Relaxed structures: TaTiSi2

The outermost plane of Si on both faces of a (11-20) film of TaTiSi2 was replaced by C, Al or Ge. The film has 16 atoms in its cell. They relaxed, at the in-plane lattice that an earlier step gave it.

A (11-20) film of TaTiSi2, about 7 Å thick ({110} on the underlying cubic axes), relaxed in PBEsol (Quantum ESPRESSO):
16
Lattice="6.2505 0.0009 0 -2.0364 5.833 0 0 0 18.3522" pbc="T T F"
Si 1.011 1.508 6.225
Si 3.203 4.326 6.225
Ti 3.125 0 6.831
Ta -1.018 2.916 6.95
Ta 0 0 8.042
Ti 2.107 2.917 8.061
Si 4.137 1.434 8.538
Si 0.077 4.4 8.538
Si 1.096 1.483 9.814
Si 3.119 4.35 9.814
Ti 3.125 0 10.291
Ta -1.018 2.916 10.31
Ta 0 0 11.402
Ti 2.107 2.917 11.521
Si 4.221 1.409 12.127
Si -0.007 4.425 12.127

A (11-20) film of TaTiSi2, about 7 Å thick ({110} on the underlying cubic axes), with C for the outermost Si, relaxed in PBEsol (Quantum ESPRESSO):
16
Lattice="6.2505 0.0009 0 -2.0364 5.833 0 0 0 18.9122" pbc="T T F"
C 0.498 1.81 6.953
C 3.716 4.024 6.953
Ti 2.107 2.917 7.652
Ta 0 0 7.774
Ti 3.125 0 7.806
Ta -1.018 2.916 7.769
Si 3.783 1.706 9.401
Si 0.431 4.128 9.401
Si 1.449 1.212 9.511
Si 2.765 4.622 9.511
Ta 0 0 11.143
Ta -1.018 2.916 11.138
Ti 2.107 2.917 11.106
Ti 3.125 0 11.26
C 4.734 1.108 11.959
C -0.52 4.726 11.959

A (11-20) film of TaTiSi2, about 7 Å thick ({110} on the underlying cubic axes), with Al for the outermost Si, relaxed in PBEsol (Quantum ESPRESSO):
16
Lattice="6.2505 0.0009 0 -2.0364 5.833 0 0 0 18.9122" pbc="T T F"
Al 0.773 1.489 6.073
Al 3.441 4.345 6.073
Ti 3.125 0 7.449
Ta -1.018 2.916 7.713
Ti 2.107 2.917 7.796
Ta 0 0 8.094
Si 3.965 1.425 9.269
Si 0.249 4.409 9.269
Si 1.267 1.492 9.643
Si 2.947 4.342 9.643
Ta -1.018 2.916 10.819
Ti 3.125 0 11.116
Ta 0 0 11.2
Ti 2.107 2.917 11.463
Al 4.46 1.429 12.84
Al -0.246 4.405 12.84

A (11-20) film of TaTiSi2, about 7 Å thick ({110} on the underlying cubic axes), with Ge for the outermost Si, spin-polarized, relaxed in PBEsol (Quantum ESPRESSO):
16
Lattice="6.2505 0.0009 0 -2.0364 5.833 0 0 0 18.9122" pbc="T T F"
Ge 1.021 1.497 6.424
Ge 3.193 4.337 6.424
Ti 3.125 0 7.065
Ta -1.018 2.916 7.193
Ta 0 0 8.39
Ti 2.107 2.917 8.386
Si 4.132 1.428 8.776
Si 0.082 4.406 8.776
Si 1.101 1.489 10.136
Si 3.113 4.344 10.136
Ti 3.125 0 10.527
Ta -1.018 2.916 10.522
Ta 0 0 11.719
Ti 2.107 2.917 11.848
Ge 4.211 1.42 12.488
Ge 0.003 4.413 12.488
